Fe3AuZn2 (P-3m1)

Fe3AuZn2 was derived from Mn3AuZn2 (P-3m1; itself made from MnZn by substitution) by replacing Mn by Fe.

Method
PBEsol: plane-wave DFT (GPAW), gave the structure
SevenNet-l3i5: machine-learned potential, relaxed for itself

Computing times, on virtual CPUs of a shared server
Method | k-points | One run
PBEsol (GPAW) | 10×10×7 | 5.5 min on 8 CPUs
SevenNet-l3i5 | n/a | under 1 s on 1 CPU
One run is the wall time to compute the 6-atom cell from scratch, at fixed geometry with those k-points, plus any analysis of its bands, orbitals and charges, which differs between methods.

An atom moved by 0.9 Å as the cell relaxed, so its bonds may not be those that it was built with. A machine-learned potential finds that this structure, once disturbed, distorts and gains at least 30 meV per atom. The density of states is a broadened average over interpolated bands, and can be 20% or more from the value at the Fermi level itself. Bulk Fe3AuZn2 was computed with parallel spins. At its relaxed geometry under PBEsol, one antiparallel start ends about 360 meV per magnetic atom higher, and no other order was tried.

Structure
The crystal is trigonal (P-3m1). Its primitive cell in POSCAR format:
Fe3AuZn2
1.0
4.1103 0 0
-2.0551 3.5596 0
0 0 5.3255
Fe Zn Au
3 2 1
Direct
0 0 0
0.6667 0.3333 0.1503
0.3333 0.6667 0.8497
0.6667 0.3333 0.6911
0.3333 0.6667 0.3089
0 0 0.5

Properties
Method | Formation energy (eV/atom) | Spin moment per atom (μB) | Volume per atom (Å³) | Density of states at E_F (states/eV per atom)
PBEsol | 0.021 | 1.20 | 12.99 | 0.64
SevenNet-l3i5 | 0.023 | n/a | 13.73 | n/a

It has no band gap in PBEsol, and the states at the Fermi level are mainly Fe d.

Stability
At 0 K, SevenNet-l3i5 finds almost no stiffness against one strain. In PBEsol it is unstable against its elements.